Relaxed structures: SrCaIr3Rh

In SrCaIr3Rh, every Sr atom was replaced by Ba, La or Eu. Each began in the structure of SrCaIr3Rh, and the atoms and the lattice relaxed within its symmetry.

SrCaIr3Rh (R-3m), relaxed in r2SCAN (VASP):
{"group": "R-3m", "cell": {"a": 5.344, "c": 26.874}, "sites": [["Ca", "6c", 0, 0, 0.0613], ["Ir", "9d", 0, 0.5, 0.5], ["Ir", "9e", 0, 0.5, 0], ["Rh", "6c", 0, 0, 0.2503], ["Sr", "6c", 0, 0, 0.4372]]}

SrCaIr3Rh (R-3m), relaxed in PBEsol (VASP):
{"group": "R-3m", "cell": {"a": 5.308, "c": 26.608}, "sites": [["Ca", "6c", 0, 0, 0.4385], ["Ir", "9d", 0, 0.5, 0.5], ["Ir", "9e", 0, 0.5, 0], ["Rh", "6c", 0, 0, 0.2497], ["Sr", "6c", 0, 0, 0.0628]]}

SrCaIr3Rh (R-3m), relaxed in SG4 (VASP):
{"group": "R-3m", "cell": {"a": 5.306, "c": 26.618}, "sites": [["Ca", "6c", 0, 0, 0.4385], ["Ir", "9d", 0, 0.5, 0.5], ["Ir", "9e", 0, 0.5, 0], ["Rh", "6c", 0, 0, 0.2497], ["Sr", "6c", 0, 0, 0.0628]]}

BaCaIr3Rh (R-3m), relaxed in PBEsol (VASP):
{"group": "R-3m", "cell": {"a": 5.35, "c": 27.007}, "sites": [["Ba", "6c", 0, 0, 0.437], ["Ca", "6c", 0, 0, 0.0611], ["Ir", "9d", 0, 0.5, 0.5], ["Ir", "9e", 0, 0.5, 0], ["Rh", "6c", 0, 0, 0.2507]]}

BaCaIr3Rh (R-3m), relaxed in SG4 (VASP):
{"group": "R-3m", "cell": {"a": 5.345, "c": 26.987}, "sites": [["Ba", "6c", 0, 0, 0.0629], ["Ca", "6c", 0, 0, 0.4388], ["Ir", "9d", 0, 0.5, 0.5], ["Ir", "9e", 0, 0.5, 0], ["Rh", "6c", 0, 0, 0.2493]]}

CaLaIr3Rh (R-3m), relaxed in PBEsol (VASP):
{"group": "R-3m", "cell": {"a": 5.329, "c": 26.393}, "sites": [["Ca", "6c", 0, 0, 0.0603], ["Ir", "9d", 0, 0.5, 0.5], ["Ir", "9e", 0, 0.5, 0], ["La", "6c", 0, 0, 0.4364], ["Rh", "6c", 0, 0, 0.2504]]}

CaLaIr3Rh (R-3m), relaxed in SG4 (VASP):
{"group": "R-3m", "cell": {"a": 5.326, "c": 26.389}, "sites": [["Ca", "6c", 0, 0, 0.0604], ["Ir", "9d", 0, 0.5, 0.5], ["Ir", "9e", 0, 0.5, 0], ["La", "6c", 0, 0, 0.4364], ["Rh", "6c", 0, 0, 0.2504]]}

CaLaIr3Rh (R-3m), held on the lattice of SrCaIr3Rh, relaxed in r2SCAN (VASP):
{"group": "R-3m", "cell": {"a": 5.344, "c": 26.874}, "sites": [["Ca", "6c", 0, 0, 0.4401], ["Ir", "9d", 0, 0.5, 0.5], ["Ir", "9e", 0, 0.5, 0], ["La", "6c", 0, 0, 0.0636], ["Rh", "6c", 0, 0, 0.2496]]}

CaLaIr3Rh (R-3m), held on the lattice of SrCaIr3Rh, relaxed in PBEsol (VASP):
{"group": "R-3m", "cell": {"a": 5.308, "c": 26.608}, "sites": [["Ca", "6c", 0, 0, 0.0602], ["Ir", "9d", 0, 0.5, 0.5], ["Ir", "9e", 0, 0.5, 0], ["La", "6c", 0, 0, 0.4364], ["Rh", "6c", 0, 0, 0.2504]]}

CaLaIr3Rh (R-3m), held on the lattice of SrCaIr3Rh, relaxed in SG4 (VASP):
{"group": "R-3m", "cell": {"a": 5.306, "c": 26.621}, "sites": [["Ca", "6c", 0, 0, 0.4398], ["Ir", "9d", 0, 0.5, 0.5], ["Ir", "9e", 0, 0.5, 0], ["La", "6c", 0, 0, 0.0635], ["Rh", "6c", 0, 0, 0.2496]]}
